Monoclinic CaGeBr4 from first principles

CaGeBr4 was derived from SrGeBr4 (C2) by replacing Sr by Ca.

The geometry is from rVV10 (our DFT code, 420 eV cutoff) under symmetry constraints. Single-point runs followed with the hybrid HSE06 (VASP) and the hybrid DD-r2SCANH+SOC (our DFT code).

Computing times, on virtual CPUs of a shared AMD EPYC server
Method | k-points | One run
rVV10 (our DFT code) | 6×6×4 | 35 s on 1 CPU
r2SCAN+rVV10 (our DFT code) | 6×6×4 | 31 s on 1 CPU
TASK (GPAW) | 6×6×4 | not given
HSE06 (VASP) | 3×3×2 | not given
DD-r2SCANH+SOC (our DFT code) | 3×3×2 | 3.2 min on 2 CPUs
One run is the wall time to compute the 6-atom cell from scratch, at fixed geometry with those k-points, plus any analysis of its bands, orbitals and charges, which differs between methods. One run of DD-r2SCANH+SOC (our DFT code) leaves out the run for its permittivity.

The formation energy's elemental references include the Br2 molecule. DD-r2SCANH is a dielectric-dependent global hybrid on r2SCAN, whose share of exact exchange is 1/ε∞. By the cell's electronic permittivity in r2SCAN, 1/ε∞ is 24.2%. The geometry comes from the rVV10 functional, which tends to make lattice constants too large, by up to about 3%.

Band gap (eV): rVV10 gives 2.70, HSE06 gives 3.62, DD-r2SCANH+SOC gives 4.38
Formation energy (eV/atom): rVV10 gives −1.613
Volume per atom (Å³): rVV10 gives 31.19
Bulk modulus (GPa): rVV10 gives 20
Harmonic-mean electron mass (m_e): rVV10 gives 0.630
Shear modulus (GPa): rVV10 gives 9

In rVV10 the gap is indirect; the valence edge is mainly Br p; the conduction edge is mainly Ge p.

At 0 K, rVV10 finds no imaginary vibration at the zone centre, though local-orbital optB88-vdW in the program CP2K finds a vibration that is very soft or unstable.

The crystal is monoclinic (C2/m). Its primitive cell in extended XYZ format, in Å:
6
Lattice="6.3495 -2.0782 0.0018 6.3495 2.0782 0.0018 -1.3764 0 7.0901" pbc="T T T"
Ge 5.661 0.048 3.547
Br 6.784 0.048 6.18
Br 4.539 0.048 0.914
Br 1.105 0.048 2.694
Br 10.218 0.048 4.4
Ca 6.35 -2.03 0.002

Ca has 6 Br at 2.90 to 2.91 Å; Ge has 6 Br at 2.86 to 2.87 Å.